Relaxed structures: BeZnSeTe

Biaxial strain was applied to BeZnSeTe in the (0001) plane. Positive strain is tensile. Indices refer to the conventional cell of the ordered crystal (P3m1). The atoms and the rest of the lattice relaxed, so that the only stress is the imposed one.

BeZnSeTe (P3m1), -3% biaxial strain in the (0001) plane, relaxed in PBEsol (GPAW):
{"group": "P3m1", "cell": {"a": 3.838, "c": 6.677}, "sites": [["Be", "1b", "1/3", "2/3", 0.0138], ["Se", "1a", 0, 0, 0.1115], ["Te", "1b", "1/3", "2/3", 0.6505], ["Zn", "1a", 0, 0, 0.4722]]}

BeZnSeTe (P3m1), -1.5% biaxial strain in the (0001) plane, relaxed in PBEsol (GPAW):
{"group": "P3m1", "cell": {"a": 3.897, "c": 6.628}, "sites": [["Be", "1b", "1/3", "2/3", 0.0146], ["Se", "1a", 0, 0, 0.1105], ["Te", "1b", "1/3", "2/3", 0.6481], ["Zn", "1a", 0, 0, 0.4749]]}

BeZnSeTe (P3m1), +1.5% biaxial strain in the (0001) plane, relaxed in PBEsol (GPAW):
{"group": "P3m1", "cell": {"a": 4.016, "c": 6.533}, "sites": [["Be", "1b", "1/3", "2/3", 0.0157], ["Se", "1a", 0, 0, 0.1087], ["Te", "1b", "1/3", "2/3", 0.6434], ["Zn", "1a", 0, 0, 0.4802]]}

BeZnSeTe (P3m1), +3% biaxial strain in the (0001) plane, relaxed in PBEsol (GPAW):
{"group": "P3m1", "cell": {"a": 4.075, "c": 6.489}, "sites": [["Be", "1b", "1/3", "2/3", 0.016], ["Se", "1a", 0, 0, 0.108], ["Te", "1b", "1/3", "2/3", 0.6412], ["Zn", "1a", 0, 0, 0.4828]]}

BeZnSeTe (P3m1), +3% biaxial strain in the (0001) plane, other dimensions held, relaxed in PBEsol (GPAW):
{"group": "P3m1", "cell": {"a": 4.075, "c": 6.58}, "sites": [["Be", "1b", "1/3", "2/3", 0.0147], ["Se", "1a", 0, 0, 0.1095], ["Te", "1b", "1/3", "2/3", 0.6419], ["Zn", "1a", 0, 0, 0.482]]}
